Relaxed structures: SnCu

In SnCu, a fraction x of the Cu atoms was replaced by Ag. Every composition used one cell of 12 atoms with 6 of these sites, and the atoms and the lattice relaxed.

SnCu (P63/mmc), relaxed in r2SCAN:
{"group": "P6_3/mmc", "cell": {"a": 4.138, "c": 5.012}, "sites": [["Cu", "2a", 0, 0, 0], ["Sn", "2c", "1/3", "2/3", 0.25]]}

SnCu (P63/mmc), relaxed in r2SCAN+SOC:
{"group": "P6_3/mmc", "cell": {"a": 4.137, "c": 5.012}, "sites": [["Cu", "2a", 0, 0, 0], ["Sn", "2c", "1/3", "2/3", 0.25]]}

SnCu (P63/mmc), relaxed in HSEsol:
{"group": "P6_3/mmc", "cell": {"a": 4.106, "c": 4.981}, "sites": [["Cu", "2a", 0, 0, 0], ["Sn", "2d", "1/3", "2/3", 0.75]]}

SnCu (P63/mmc), relaxed in HSE06:
{"group": "P6_3/mmc", "cell": {"a": 4.158, "c": 5.054}, "sites": [["Cu", "2a", 0, 0, 0], ["Sn", "2c", "1/3", "2/3", 0.25]]}

Sn3Cu2Ag (R-3c), relaxed in PBEsol:
{"group": "R-3c", "cell": {"a": 7.285, "c": 15.458}, "sites": [["Ag", "6b", 0, 0, 0], ["Cu", "12c", 0, 0, 0.1686], ["Sn", "18e", 0, 0.3228, 0.25]]}

Sn3Cu2Ag (R-3c), relaxed in r2SCAN+SOC:
{"group": "R-3c", "cell": {"a": 7.331, "c": 15.572}, "sites": [["Ag", "6b", 0, 0, 0], ["Cu", "12c", 0, 0, 0.1687], ["Sn", "18e", 0, 0.3224, 0.25]]}

Sn3Cu2Ag (R-3c), relaxed in HSEsol:
{"group": "R-3c", "cell": {"a": 7.271, "c": 15.464}, "sites": [["Ag", "6b", 0, 0, 0], ["Cu", "12c", 0, 0, 0.1686], ["Sn", "18e", 0, 0.323, 0.25]]}

Sn3Cu2Ag (R-3c), relaxed in HSE06:
{"group": "R-3c", "cell": {"a": 7.361, "c": 15.681}, "sites": [["Ag", "6b", 0, 0, 0], ["Cu", "12c", 0, 0, 0.1685], ["Sn", "18e", 0, 0.3229, 0.25]]}

Sn3CuAg2 (R-3c), relaxed in PBEsol:
{"group": "R-3c", "cell": {"a": 7.409, "c": 16.002}, "sites": [["Ag", "12c", 0, 0, 0.1651], ["Cu", "6b", 0, 0, 0], ["Sn", "18e", 0, 0.3415, 0.25]]}

Sn3CuAg2 (R-3c), relaxed in r2SCAN+SOC:
{"group": "R-3c", "cell": {"a": 7.466, "c": 16.128}, "sites": [["Ag", "12c", 0, 0, 0.1651], ["Cu", "6b", 0, 0, 0], ["Sn", "18e", 0, 0.3422, 0.25]]}

Sn3CuAg2 (R-3c), relaxed in HSEsol:
{"group": "R-3c", "cell": {"a": 7.397, "c": 15.992}, "sites": [["Ag", "12c", 0, 0, 0.165], ["Cu", "6b", 0, 0, 0], ["Sn", "18e", 0, 0.3411, 0.25]]}

Sn3CuAg2 (R-3c), relaxed in HSE06:
{"group": "R-3c", "cell": {"a": 7.488, "c": 16.252}, "sites": [["Ag", "12c", 0, 0, 0.1651], ["Cu", "6b", 0, 0, 0], ["Sn", "18e", 0, 0.3416, 0.25]]}

Sn6CuAg5 (R-3), unstable to distortion according to a learned potential, relaxed in PBEsol:
{"group": "R-3", "cell": {"a": 7.438, "c": 16.387}, "sites": [["Ag", "3a", 0, 0, 0], ["Ag", "6c", 0, 0, 0.1668], ["Ag", "6c", 0, 0, 0.3344], ["Cu", "3b", 0, 0, 0.5], ["Sn", "18f", 0.0001, 0.3231, 0.578]]}

Sn6CuAg5 (R-3), unstable to distortion according to a learned potential, relaxed in r2SCAN+SOC:
{"group": "R-3", "cell": {"a": 7.5, "c": 16.563}, "sites": [["Ag", "3a", 0, 0, 0], ["Ag", "6c", 0, 0, 0.1666], ["Ag", "6c", 0, 0, 0.334], ["Cu", "3b", 0, 0, 0.5], ["Sn", "18f", 0, 0.3215, 0.5762]]}

Sn6CuAg5 (R-3), unstable to distortion according to a learned potential, relaxed in HSEsol:
{"group": "R-3", "cell": {"a": 7.42, "c": 16.415}, "sites": [["Ag", "3a", 0, 0, 0], ["Ag", "6c", 0, 0, 0.1666], ["Ag", "6c", 0, 0, 0.3342], ["Cu", "3b", 0, 0, 0.5], ["Sn", "18f", 0.0002, 0.6773, 0.4231]]}

Sn6CuAg5 (R-3), unstable to distortion according to a learned potential, relaxed in HSE06:
{"group": "R-3", "cell": {"a": 7.507, "c": 16.724}, "sites": [["Ag", "3a", 0, 0, 0], ["Ag", "6c", 0, 0, 0.1665], ["Ag", "6c", 0, 0, 0.3338], ["Cu", "3b", 0, 0, 0.5], ["Sn", "18f", 0.0002, 0.6782, 0.4239]]}

SnAg (P63/mmc), relaxed in PBEsol:
{"group": "P6_3/mmc", "cell": {"a": 4.328, "c": 5.542}, "sites": [["Ag", "2a", 0, 0, 0], ["Sn", "2d", "1/3", "2/3", 0.75]]}

SnAg (P63/mmc), relaxed in r2SCAN+SOC:
{"group": "P6_3/mmc", "cell": {"a": 4.368, "c": 5.592}, "sites": [["Ag", "2a", 0, 0, 0], ["Sn", "2d", "1/3", "2/3", 0.75]]}

SnAg (P63/mmc), relaxed in HSEsol:
{"group": "P6_3/mmc", "cell": {"a": 4.319, "c": 5.542}, "sites": [["Ag", "2a", 0, 0, 0], ["Sn", "2c", "1/3", "2/3", 0.25]]}

SnAg (P63/mmc), relaxed in HSE06:
{"group": "P6_3/mmc", "cell": {"a": 4.373, "c": 5.637}, "sites": [["Ag", "2a", 0, 0, 0], ["Sn", "2d", "1/3", "2/3", 0.75]]}
